Relaxed structures from a DFT study of Gd on Zr's site in ZrO2 (P42/nmc)

They can include metastable forms and reference structures, such as a clean host or a free molecule. Learned potentials proposed many of the starting structures, and made any amorphous part.

A periodic cell (40 O and 20 Zr atoms), relaxed in DD-RSH-CAM:
60
Lattice="3.6008 7.2017 -5.2272 3.6008 7.2017 5.2272 7.2017 -3.6008 -5.2272" pbc="T T T"
O 9.918 2.676 -8.139
O 8.113 4.475 -7.549
Zr 6.314 4.495 -6.529
Zr 9.907 4.503 -6.535
O 6.34 2.691 -5.525
O 9.9 2.706 -5.528
O 6.31 6.299 -5.523
O 9.937 6.297 -5.524
O 13.542 9.89 -5.525
O 8.135 0.886 -4.929
O 4.537 4.486 -4.932
O 8.106 4.511 -4.93
O 8.13 8.091 -4.928
O 11.713 8.105 -4.93
Zr 8.11 -0.906 -3.907
Zr 4.494 2.692 -3.901
Zr 8.106 2.699 -3.938
Zr 4.502 6.291 -3.939
Zr 8.096 6.305 -3.907
Zr 11.701 6.303 -3.935
Zr 8.108 9.904 -3.938
Zr 11.706 9.897 -3.906
O 6.297 -0.902 -2.909
O 2.689 2.687 -2.905
O 6.313 2.673 -2.913
O 9.901 2.696 -2.913
O 6.291 6.286 -2.909
O 9.915 6.279 -2.911
O 6.318 9.892 -2.91
O 9.899 9.901 -2.911
O 4.5 0.906 -2.316
O 8.111 0.877 -2.313
O 4.504 4.467 -2.324
O 8.104 4.493 -2.318
O 4.507 8.115 -2.309
O 8.104 8.066 -2.31
O 11.701 8.101 -2.317
O 8.112 11.709 -2.322
Zr 2.701 0.896 -1.303
Zr 6.303 0.907 -1.311
Zr 2.697 4.502 -1.3
Zr 6.301 4.502 -1.315
Zr 9.901 4.488 -1.307
Zr 6.305 8.1 -1.3
Zr 9.899 8.094 -1.305
Zr 6.31 11.693 -1.311
O 2.728 2.692 -0.294
O 6.303 2.706 -0.296
O 6.332 6.294 -0.301
O 9.911 6.293 -0.3
O 6.315 9.898 -0.295
O 0.915 0.901 0.303
O 4.504 4.507 0.292
O 8.133 4.484 0.295
O 4.529 8.09 0.301
O 8.117 8.103 0.299
Zr 4.509 6.302 1.325
Zr 8.109 6.293 1.29
O 6.319 6.284 2.316
O 4.507 8.064 2.916

A periodic cell (1 Gd, 40 O and 19 Zr atoms, net moment 1 μB), relaxed in HSE06:
60
Lattice="3.6008 7.2017 -5.2272 3.6008 7.2017 5.2272 7.2017 -3.6008 -5.2272" pbc="T T T"
O 9.884 2.568 -8.129
O 8.161 4.505 -7.605
Zr 6.353 4.505 -6.57
Zr 9.897 4.536 -6.519
O 6.42 2.689 -5.562
O 9.898 2.749 -5.525
O 6.284 6.293 -5.47
O 9.892 6.32 -5.503
O 13.655 9.836 -5.503
O 8.148 0.903 -4.977
O 8.089 4.534 -4.975
O 8.076 8.09 -4.988
O 11.659 8.109 -5.005
O 4.728 4.465 -4.847
Zr 8.071 2.73 -3.97
Zr 8.082 -0.874 -3.934
Zr 8.059 6.32 -3.918
Zr 11.634 6.347 -3.899
Zr 4.45 6.432 -3.908
Zr 8.093 9.882 -3.95
Zr 11.685 9.863 -3.908
Zr 4.43 2.603 -3.792
O 6.274 -0.804 -2.899
O 6.309 2.671 -2.913
O 9.864 2.696 -2.914
O 9.896 6.16 -2.896
O 6.263 6.253 -2.879
O 6.292 9.969 -2.891
O 9.903 10.04 -2.933
O 2.602 2.635 -2.845
O 4.366 8.098 -2.462
O 8.249 8.095 -2.465
O 8.064 0.902 -2.388
O 11.641 8.084 -2.377
O 4.467 0.979 -2.319
O 4.468 4.365 -2.273
O 8.07 4.467 -2.345
O 8.115 11.8 -2.272
Zr 6.243 11.763 -1.439
Zr 2.663 0.895 -1.291
Zr 6.272 0.91 -1.334
Zr 2.676 4.513 -1.266
Zr 6.274 4.48 -1.331
Zr 9.886 4.472 -1.34
Gd 6.331 8.129 -1.287
Zr 9.898 8.093 -1.276
O 2.685 2.682 -0.263
O 6.251 2.713 -0.279
O 9.928 6.286 -0.293
O 6.315 6.144 -0.159
O 6.603 10.195 -0.157
O 0.905 0.934 0.234
O 8.24 4.421 0.253
O 4.372 4.507 0.336
O 8.17 8.068 0.301
O 4.534 8.164 0.291
Zr 8.108 6.223 1.268
Zr 4.544 6.311 1.342
O 6.36 6.292 2.372
O 4.493 7.973 2.894
